Crystal record: MgAu2SnO4 (P-3m1)

MgAu2SnO4 was derived from MgCu2SnO4 (P-3m1; itself made from CuInO2 by substitution) by replacing Cu by Au.

How was it computed?
Quantum ESPRESSO relaxed the cell in PBE, with GBRV 1.5 ultrasoft PBE pseudopotentials, cutoffs of 60 Ry for the orbitals and 480 Ry for the density, and Gaussian smearing of 0.1 eV. A copy was also relaxed with the machine-learned potential MACE-MPA-0.

Computing times, on virtual CPUs of a shared server
Method | k-points | One run
PBE (Quantum ESPRESSO) | 13×13×3 | 3.3 min on 8 CPUs
r2SCAN (VASP) | 13×13×3 | not given
MACE-MPA-0 | n/a | under 1 s on 1 CPU
One run is the wall time to compute the 8-atom cell from scratch, at fixed geometry with those k-points, plus any analysis of its bands, orbitals and charges, which differs between methods.

The density of states is a broadened average over interpolated bands, and can be 20% or more from the value at the Fermi level itself.

Where are the atoms?
The crystal is trigonal, P-3m1 (No. 164), with a = 3.283 Å, c = 12.468 Å. Its sites are O 2d (1/3, 2/3, 0.0795), 2d (1/3, 2/3, 0.4142); Mg 1a (0, 0, 0); Au 2d (1/3, 2/3, 0.2375); Sn 1b (0, 0, 1/2).

What does the calculation predict?
Method | Formation energy (eV/atom) | Volume per atom (Å³) | Bulk modulus (GPa) | Density of states at E_F (states/eV per atom)
PBE | −1.032 | 14.54 | n/a | 0.59
MACE-MPA-0 | −1.205 | 14.51 | 101 | n/a

It has no band gap in PBE, and the states at the Fermi level are mainly O p and Au d.

What is known of its stability?
At 0 K, MACE-MPA-0 finds it unstable, with imaginary vibration in a supercell of 32 atoms (down to 39i cm⁻¹).